Relaxed structures: Ge9Si

In Ge9Si, one Si atom in 4 was replaced by P or Sn. All runs used one cell of 40 atoms, in which the atoms and the lattice relaxed.

Ge9Si (I-4), relaxed in PBEsol+D3(BJ) (GPAW):
{"group": "I-4", "cell": {"a": 8.865, "c": 5.611}, "sites": [["Ge", "2c", 0, 0.5, 0.25], ["Ge", "8g", 0.0984, 0.8027, 0.7452], ["Ge", "8g", 0.1, 0.2989, 0], ["Si", "2b", 0, 0, 0.5]]}

Ge9Si (I-4), relaxed in HISS (our DFT code):
{"group": "I-4", "cell": {"a": 8.881, "c": 5.618}, "sites": [["Ge", "2c", 0, 0.5, 0.25], ["Ge", "8g", 0.0985, 0.8026, 0.7455], ["Ge", "8g", 0.1001, 0.299, 0.0001], ["Si", "2b", 0, 0, 0.5]]}

P substituting for Si in Ge9Si (I-4), 1 in 4, relaxed in r2SCAN (our DFT code):
{"group": "I-4", "cell": {"a": 12.665, "c": 11.331}, "sites": [["Ge", "8g", 0.0493, 0.647, 0.1269], ["Ge", "8g", 0.0495, 0.1477, 0.3779], ["Ge", "8g", 0.0496, 0.1487, 0.8775], ["Ge", "8g", 0.0499, 0.6479, 0.6286], ["Ge", "8g", 0.0975, 0.8001, 0.2491], ["Ge", "8g", 0.0985, 0.3007, 0.5003], ["Ge", "8g", 0.1006, 0.3007, 0.002], ["Ge", "8g", 0.1008, 0.8011, 0.7503], ["Ge", "8g", 0.2481, 0.2494, 0.626], ["P", "2a", 0, 0, 0], ["Si", "2b", 0, 0, 0.5], ["Si", "2c", 0, 0.5, 0.25], ["Si", "2d", 0, 0.5, 0.75]]}

P substituting for Si in Ge9Si (I-4), 1 in 4, relaxed in PBEsol (our DFT code):
{"group": "I-4", "cell": {"a": 12.659, "c": 11.325}, "sites": [["Ge", "8g", 0.0492, 0.6468, 0.1269], ["Ge", "8g", 0.0495, 0.1477, 0.378], ["Ge", "8g", 0.0496, 0.1484, 0.8779], ["Ge", "8g", 0.0501, 0.6478, 0.6289], ["Ge", "8g", 0.0972, 0.8002, 0.2488], ["Ge", "8g", 0.0982, 0.3008, 0.5004], ["Ge", "8g", 0.1008, 0.8012, 0.7505], ["Ge", "8g", 0.1008, 0.3008, 0.0021], ["Ge", "8g", 0.2477, 0.2493, 0.6262], ["P", "2a", 0, 0, 0], ["Si", "2b", 0, 0, 0.5], ["Si", "2c", 0, 0.5, 0.25], ["Si", "2d", 0, 0.5, 0.75]]}

Sn substituting for Si in Ge9Si (I-4), 1 in 4, relaxed in r2SCAN (our DFT code):
{"group": "I-4", "cell": {"a": 12.685, "c": 11.352}, "sites": [["Ge", "8g", 0.0476, 0.647, 0.6254], ["Ge", "8g", 0.0492, 0.1476, 0.3778], ["Ge", "8g", 0.0508, 0.648, 0.1283], ["Ge", "8g", 0.0525, 0.1579, 0.8676], ["Ge", "8g", 0.0975, 0.3031, 0.9996], ["Ge", "8g", 0.1005, 0.7985, 0.7467], ["Ge", "8g", 0.101, 0.2998, 0.4996], ["Ge", "8g", 0.1014, 0.7982, 0.2539], ["Ge", "8g", 0.2472, 0.249, 0.1224], ["Si", "2b", 0, 0, 0.5], ["Si", "2c", 0, 0.5, 0.25], ["Si", "2d", 0, 0.5, 0.75], ["Sn", "2a", 0, 0, 0]]}

Sn substituting for Si in Ge9Si (I-4), 1 in 4, relaxed in PBEsol (our DFT code):
{"group": "I-4", "cell": {"a": 12.677, "c": 11.343}, "sites": [["Ge", "8g", 0.0475, 0.6468, 0.6255], ["Ge", "8g", 0.0491, 0.1475, 0.3779], ["Ge", "8g", 0.051, 0.6479, 0.1285], ["Ge", "8g", 0.0525, 0.1579, 0.8674], ["Ge", "8g", 0.0972, 0.3033, 0.9996], ["Ge", "8g", 0.1006, 0.7986, 0.7465], ["Ge", "8g", 0.101, 0.2997, 0.4996], ["Ge", "8g", 0.1014, 0.7981, 0.2541], ["Ge", "8g", 0.2469, 0.2489, 0.1222], ["Si", "2b", 0, 0, 0.5], ["Si", "2c", 0, 0.5, 0.25], ["Si", "2d", 0, 0.5, 0.75], ["Sn", "2a", 0, 0, 0]]}

Sn substituting for Si in Ge9Si (I-4), 1 in 4, relaxed in PBEsol+D3(BJ) (GPAW):
{"group": "I-4", "cell": {"a": 12.597, "c": 11.273}, "sites": [["Ge", "8g", 0.0475, 0.6469, 0.6254], ["Ge", "8g", 0.0491, 0.1477, 0.3778], ["Ge", "8g", 0.0511, 0.6479, 0.1285], ["Ge", "8g", 0.0524, 0.1577, 0.8675], ["Ge", "8g", 0.097, 0.3032, 0.9996], ["Ge", "8g", 0.1008, 0.7986, 0.7465], ["Ge", "8g", 0.101, 0.2997, 0.4996], ["Ge", "8g", 0.1013, 0.7981, 0.2541], ["Ge", "8g", 0.2469, 0.2489, 0.1222], ["Si", "2b", 0, 0, 0.5], ["Si", "2c", 0, 0.5, 0.25], ["Si", "2d", 0, 0.5, 0.75], ["Sn", "2a", 0, 0, 0]]}

Sn substituting for Si in Ge9Si (I-4), 1 in 4, relaxed in HISS (our DFT code):
{"group": "I-4", "cell": {"a": 12.624, "c": 11.292}, "sites": [["Ge", "8g", 0.0477, 0.6471, 0.6253], ["Ge", "8g", 0.0493, 0.1477, 0.3777], ["Ge", "8g", 0.0508, 0.6481, 0.1282], ["Ge", "8g", 0.0524, 0.1577, 0.8678], ["Ge", "8g", 0.0976, 0.3031, 0.9996], ["Ge", "8g", 0.1005, 0.7985, 0.7468], ["Ge", "8g", 0.1009, 0.2997, 0.4996], ["Ge", "8g", 0.1013, 0.7983, 0.2538], ["Ge", "8g", 0.2473, 0.249, 0.1226], ["Si", "2b", 0, 0, 0.5], ["Si", "2c", 0, 0.5, 0.25], ["Si", "2d", 0, 0.5, 0.75], ["Sn", "2a", 0, 0, 0]]}

Sn substituting for Si in Ge9Si (I-4), 1 in 4, relaxed in HSE06 (our DFT code):
{"group": "I-4", "cell": {"a": 12.716, "c": 11.375}, "sites": [["Ge", "8g", 0.0476, 0.6469, 0.6255], ["Ge", "8g", 0.0492, 0.1475, 0.3778], ["Ge", "8g", 0.0508, 0.648, 0.1284], ["Ge", "8g", 0.0524, 0.1577, 0.8679], ["Ge", "8g", 0.0976, 0.3031, 0.9997], ["Ge", "8g", 0.1004, 0.7985, 0.7467], ["Ge", "8g", 0.1009, 0.2998, 0.4996], ["Ge", "8g", 0.1013, 0.7983, 0.2538], ["Ge", "8g", 0.2473, 0.249, 0.1225], ["Si", "2b", 0, 0, 0.5], ["Si", "2c", 0, 0.5, 0.25], ["Si", "2d", 0, 0.5, 0.75], ["Sn", "2a", 0, 0, 0]]}
